Relaxed structures: SnGeSi2O8

A uniaxial stress strained SnGeSi2O8 along [001]. Positive strain is tensile. Indices refer to the conventional cell of the ordered crystal (P1). The atoms and the rest of the lattice relaxed, so that the only stress is the imposed one.

SnGeSi2O8 (P1), -0.8% uniaxial strain along [001], relaxed in PBE (VASP):
12
Lattice="0.7725 -4.1915 3.6082 0.7131 4.0454 3.4386 -7.2679 -0.0011 0" pbc="T T T"
Ge -1.802 0.017 0.068
O -4.835 -0.03 1.817
Si -3.642 -1.069 2.272
O -4.022 2.694 2.293
O -4.374 -2.464 2.678
O -2.748 -0.485 3.513
O 0.585 3.624 3.486
Sn -4.752 -4.144 3.589
O -1.293 -2.584 4.378
O -1.9 2.798 4.434
Si -2.057 -1.204 4.814
O -0.948 -0.171 5.462

SnGeSi2O8 (P1), +0.8% uniaxial strain along [001], relaxed in PBE (VASP):
12
Lattice="0.7849 -4.1869 3.5804 0.7205 4.0473 3.4203 -7.3851 0.0026 0.0044" pbc="T T T"
Ge -1.831 0.025 0.068
O -4.889 -0.038 1.794
Si -3.69 -1.072 2.25
O -4.08 2.69 2.309
O -4.421 -2.472 2.642
O 0.584 3.685 3.448
O -2.816 -0.485 3.505
Sn -4.846 -4.138 3.559
O -1.34 -2.579 4.355
O -1.906 2.802 4.42
Si -2.105 -1.203 4.796
O -0.98 -0.175 5.426

SnGeSi2O8 (P1), +1.6% uniaxial strain along [001], relaxed in PBE (VASP):
12
Lattice="0.7912 -4.1822 3.5652 0.7242 4.0475 3.4118 -7.4437 0.0046 0.0065" pbc="T T T"
Ge -1.844 0.03 0.068
O -4.917 -0.042 1.782
Si -3.715 -1.073 2.239
O -4.109 2.686 2.317
O -4.445 -2.477 2.622
O 0.583 3.713 3.431
Sn -4.893 -4.135 3.542
O -2.85 -0.485 3.5
O -1.359 -2.573 4.343
O -1.911 2.805 4.413
Si -2.129 -1.2 4.787
O -0.998 -0.171 5.408

SnGeSi2O8 (P1), +1.6% uniaxial strain along [001], other dimensions held, relaxed in PBE (VASP):
12
Lattice="0.7916 -4.1898 3.5944 0.7286 4.047 3.4296 -7.4437 0.0009 0.0013" pbc="T T T"
Ge -1.848 0.026 0.065
O -4.916 -0.058 1.786
Si -3.707 -1.079 2.255
O -4.116 2.691 2.316
O -4.428 -2.486 2.648
O 0.589 3.731 3.446
O -2.846 -0.489 3.521
Sn -4.887 -4.141 3.572
O -1.376 -2.586 4.366
O -1.9 2.804 4.444
Si -2.133 -1.207 4.814
O -0.995 -0.194 5.45
